Computed properties of CsKBi3 (Fmmm)

This crystal was built from CsKSb3 (Fmmm) by replacing Sb by Bi.

The geometry is from r2SCAN (VASP, 450 eV cutoff) under symmetry constraints. Single-point runs followed with LDA (GPAW). Values from PBEsol (VASP) and the machine-learned potential PET-MAD-S 1.6 follow a separate relaxation.

Computing times, on virtual CPUs of a shared Intel Xeon server
Method | k-points | One run
r2SCAN (VASP) | 5×5×5 | not given
r2SCAN (GPAW) | 5×5×5 | 36 min on 8 CPUs
PBEsol (VASP) | 5×5×5 | not given
LDA (GPAW) | 5×5×5 | 5 min on 6 CPUs
TPSS (VASP) | 5×5×5 | not given
MS-PBEl (VASP) | 5×5×5 | not given
HSE06 (VASP) | 3×3×3 | not given
PET-MAD-S 1.6 | n/a | under 1 s on 1 CPU
One run is the wall time to compute the 10-atom cell from scratch, at fixed geometry with those k-points, plus any analysis of its bands, orbitals and charges, which differs between methods.

The density of states is a broadened average over interpolated bands, and can be 20% or more from the value at the Fermi level itself.

Property | Method and value
Formation energy (eV/atom) | r2SCAN gives −0.394, PBEsol gives −0.277, PET-MAD-S 1.6 gives −0.434
Volume per atom (Å³) | r2SCAN gives 46.17, PBEsol gives 42.81, PET-MAD-S 1.6 gives 48.16
Bulk modulus (GPa) | PET-MAD-S 1.6 gives 10
Density of states at E_F (states/eV per atom) | r2SCAN gives 0.22, PBEsol gives 0.31, LDA gives 0.30
Highest phonon at Γ (cm⁻¹) | PBEsol gives 130, PET-MAD-S 1.6 gives 132

It has no band gap in r2SCAN, and the states at the Fermi level are mainly Bi p.

At 0 K, PBEsol finds almost no stiffness against one strain.

The crystal is orthorhombic (Fmmm). Its primitive cell in POSCAR format:
CsKBi3
1.0
0 5.6736 8.9262
4.5582 0 8.9262
4.5582 5.6736 0
K Bi Cs
2 6 2
Direct
0.222 0.778 0.222
0.778 0.222 0.778
0.1578 0.1578 0.8422
0.8422 0.8422 0.1578
0.2103 0.6248 0.7897
0.7897 0.3752 0.2103
0.6248 0.2103 0.3752
0.3752 0.7897 0.6248
0.25 0.25 0.25
0.75 0.75 0.75